Relaxed structures: Ge10SiC

One point defect at a time was put into Ge10SiC: Ge vacancy (site 2 of 10); Ge interstitial. The perfect cell has 36 atoms. Its lattice was held, and the atoms relaxed.

A neutral Ge vacancy (site 2 of 10) in Ge10SiC (Cm), 36-atom cell, relaxed in r2SCAN:
35
Lattice="7.1936 5.7837 -0.0129 -7.1936 5.7837 0.0129 -2.5522 0 8.8921" pbc="T T T"
Ge 4.318 3.856 0.218
Ge -2.859 5.779 0.317
Ge 4.335 7.717 0.304
Ge 0.847 9.64 0.729
Ge 0.777 1.98 0.784
Ge 0.777 5.732 0.784
Ge -6.496 5.772 2.229
Ge 0.698 7.723 2.216
Ge 0.145 3.856 2.322
Si -2.72 9.64 2.594
Si -2.366 2.153 2.686
Si -2.366 5.558 2.686
Ge 5.703 5.803 3.308
Ge -1.49 7.693 3.321
Ge 2.324 3.856 3.738
Ge -4.545 5.744 3.777
Ge 2.649 7.752 3.764
Ge -4.79 3.856 5.319
Ge 2.421 5.792 5.27
Ge -4.773 7.703 5.283
Ge -1.466 3.856 5.609
Ge -8.575 5.77 5.764
Ge -1.382 7.725 5.751
Ge 0.036 1.936 6.23
Ge 0.036 5.776 6.23
Ge 0.068 9.64 6.263
C -3.237 3.856 6.658
C 3.945 5.749 6.652
C -3.249 7.746 6.665
Ge -3.38 1.884 7.775
Ge -3.38 5.828 7.775
Ge -3.365 9.64 7.769
Ge -6.711 3.856 8.63
Ge 0.419 5.766 8.644
Ge -6.775 7.729 8.657

A neutral Ge vacancy (site 2 of 10) in Ge10SiC (Cm), 36-atom cell, relaxed in PBEsol:
35
Lattice="7.1756 5.7818 -0.0192 -7.1756 5.7818 0.0192 -2.5536 0 8.8799" pbc="T T T"
Ge 4.328 3.855 0.208
Ge 4.358 7.737 0.35
Ge -2.818 5.754 0.369
Ge 0.82 9.636 0.737
Ge 0.776 1.999 0.77
Ge 0.776 5.71 0.77
Ge -6.503 5.793 2.234
Ge 0.672 7.698 2.215
Ge 0.143 3.855 2.352
Si -2.694 9.636 2.595
Si -2.291 2.382 2.773
Si -2.291 5.327 2.773
Ge 5.644 5.88 3.29
Ge -1.532 7.611 3.309
Ge 2.331 3.855 3.72
Ge 2.648 7.755 3.737
Ge -4.528 5.736 3.756
Ge -4.818 3.855 5.316
Ge 2.414 5.798 5.26
Ge -4.762 7.693 5.28
Ge -1.541 3.855 5.439
Ge -1.403 7.703 5.746
Ge -8.579 5.788 5.765
Ge 0.032 1.962 6.214
Ge 0.032 5.747 6.214
Ge 0.042 9.636 6.253
C -3.258 3.855 6.624
C 3.926 5.758 6.637
C -3.249 7.733 6.656
Ge -3.379 1.92 7.735
Ge -3.379 5.79 7.735
Ge -3.357 9.636 7.732
Ge -6.711 3.855 8.64
Ge 0.433 5.783 8.64
Ge -6.742 7.708 8.659

A neutral Ge interstitial in Ge10SiC (Cm), 36-atom cell, relaxed in r2SCAN:
37
Lattice="7.1936 5.7837 -0.0129 -7.1936 5.7837 0.0129 -2.5522 0 8.8921" pbc="T T T"
Ge -2.88 5.801 0.21
Ge 4.266 3.801 0.255
Ge 4.283 7.577 0.416
Ge 0.763 5.818 0.779
Ge 0.85 9.587 0.807
Ge 0.811 1.795 0.916
Ge 0.601 3.849 2.213
Ge 0.72 7.699 2.348
Ge -6.547 5.687 2.359
Si -2.642 5.829 2.578
Si -2.664 9.633 2.624
Si -2.638 1.914 2.756
Ge -1.535 3.901 3.325
Ge -1.492 7.728 3.34
Ge 5.673 5.741 3.395
Ge 2.456 3.894 3.798
Ge -4.678 5.863 3.833
Ge 2.567 7.753 4.016
Ge -4.758 4.029 5.347
Ge -4.869 7.79 5.328
Ge 2.41 5.736 5.366
Ge -1.403 4.045 5.739
Ge -8.587 5.722 5.84
Ge -1.368 7.786 5.751
Ge -0.106 1.999 6.296
Ge 0.082 5.86 6.296
Ge 0.112 9.667 6.314
C -3.209 4.493 6.575
C 3.944 5.429 6.702
C -3.257 7.858 6.664
Ge -3.376 6.165 7.725
Ge -3.387 9.512 7.818
Ge -3.407 1.093 8.052
Ge -3.446 3.403 8.188
Ge -6.841 7.68 8.648
Ge -6.697 3.792 8.682
Ge 0.377 5.724 8.657

A neutral Ge interstitial in Ge10SiC (Cm), 36-atom cell, relaxed in PBEsol:
37
Lattice="7.1756 5.7818 -0.0192 -7.1756 5.7818 0.0192 -2.5536 0 8.8799" pbc="T T T"
Ge 4.264 3.784 0.241
Ge -2.852 5.77 0.186
Ge 4.277 7.522 0.416
Ge 0.733 5.821 0.778
Ge 0.853 9.579 0.803
Ge 0.802 1.765 0.911
Ge 0.578 3.835 2.192
Ge -6.535 5.664 2.379
Ge 0.726 7.698 2.36
Si -2.632 5.819 2.552
Si -2.661 9.625 2.612
Si -2.634 1.898 2.757
Ge -1.547 3.89 3.326
Ge -1.494 7.719 3.329
Ge 5.651 5.725 3.404
Ge 2.44 3.899 3.772
Ge -4.651 5.871 3.83
Ge 2.567 7.757 4.028
Ge -4.864 7.802 5.323
Ge -4.733 4.041 5.358
Ge 2.405 5.732 5.361
Ge -1.417 4.05 5.742
Ge -1.382 7.793 5.736
Ge -8.575 5.721 5.859
Ge -0.114 2.007 6.279
Ge 0.075 5.866 6.276
Ge 0.116 9.662 6.299
C -3.197 4.515 6.58
C -3.254 7.887 6.639
C 3.929 5.441 6.693
Ge -3.364 6.199 7.69
Ge -3.379 9.526 7.804
Ge -3.404 1.134 8.019
Ge -3.466 3.471 8.237
Ge 0.344 5.689 8.64
Ge -6.83 7.655 8.64
Ge -6.671 3.75 8.676
